Relaxed structures: SnGeSi14

One point defect at a time was put into SnGeSi14: Si vacancy (site 1 of 4); Si-on-Sn antisite. The perfect cell has 64 atoms. Its lattice was held, and the atoms relaxed.

A neutral Si vacancy (site 1 of 4) in SnGeSi14 (P-4m2), 64-atom cell, relaxed in PBE:
63
Lattice="-7.8651 7.8651 0 -7.8651 -7.8651 0 7.8651 0 11.0917" pbc="T T T"
Sn -7.865 -7.848 0.002
Ge -11.757 -3.908 0.02
Si -7.865 -3.895 0.018
Ge -3.974 -3.908 0.02
Si -11.835 0.022 0.01
Sn -7.865 0.014 0.041
Si -3.895 0.022 0.01
Si -7.865 3.942 0
Si -9.828 3.946 1.384
Si -5.902 3.946 1.384
Si -9.784 -3.824 1.467
Si -5.947 -3.824 1.467
Si -13.671 0.043 1.512
Si -9.983 0.046 1.481
Si -5.747 0.046 1.481
Si -2.06 0.043 1.512
Si -5.88 -5.806 2.806
Si -1.981 -1.979 2.774
Si -9.852 2.011 2.791
Si -5.878 2.011 2.791
Si -1.985 2.059 2.806
Si -5.885 5.886 2.774
Si -9.856 -1.844 2.885
Si -5.875 -1.844 2.885
Si 0 -2.117 4.086
Si -7.865 1.823 4.111
Si 0 2.232 4.119
Si -3.93 -5.878 4.179
Si -3.9 -1.933 4.181
Si -3.935 1.987 4.179
Si -3.965 5.932 4.181
Sn -7.865 -1.001 4.822
Sn 0 0.043 5.547
Si -7.865 3.808 5.524
Si -3.91 -7.85 5.556
Ge -3.935 -3.912 5.563
Si -7.865 -3.766 5.643
Si -3.955 0.015 5.556
Ge -3.93 3.953 5.563
Si -1.948 -3.949 6.92
Si -9.777 -0.089 6.857
Si -5.953 -0.089 6.857
Si -5.917 3.917 6.92
Si -5.895 -3.938 6.97
Si -2.098 0.013 7.049
Si 2.098 0.013 7.049
Si -1.97 3.927 6.97
Si -1.931 -5.934 8.235
Si -5.935 1.931 8.235
Si -5.876 -1.985 8.311
Si -1.991 -2.001 8.321
Si 1.991 -2.001 8.321
Si -1.989 5.88 8.311
Si -2.016 1.994 8.359
Si 2.016 1.994 8.359
Si 0 -5.766 9.615
Si 0 -2.051 9.627
Si 0 2.084 9.634
Si 0 5.796 9.619
Si -3.936 -1.935 9.717
Si 3.936 -1.935 9.717
Si -4.001 1.959 9.699
Si 4.001 1.959 9.699

A neutral Si-on-Sn antisite in SnGeSi14 (P-4m2), 64-atom cell, relaxed in PBE:
{"group": "I-42m", "cell": {"a": 11.123, "c": 22.183}, "sites": [["Ge", "4c", 0, 0.5, 0], ["Ge", "4d", 0, 0.5, 0.25], ["Si", "2a", 0, 0, 0], ["Si", "8i", 0.1232, 0.1232, 0.938], ["Si", "8i", 0.1318, 0.1318, 0.6832], ["Si", "8i", 0.1325, 0.1325, 0.1832], ["Si", "8i", 0.1338, 0.1338, 0.4333], ["Si", "8i", 0.2475, 0.2475, 0.9999], ["Si", "8i", 0.2495, 0.2495, 0.7496], ["Si", "16j", 0.0004, 0.2542, 0.3749], ["Si", "16j", 0.0004, 0.2511, 0.1235], ["Si", "16j", 0.1246, 0.3727, 0.8128], ["Si", "16j", 0.1253, 0.3746, 0.5622], ["Sn", "2b", 0, 0, 0.5], ["Sn", "4e", 0, 0, 0.2497]]}
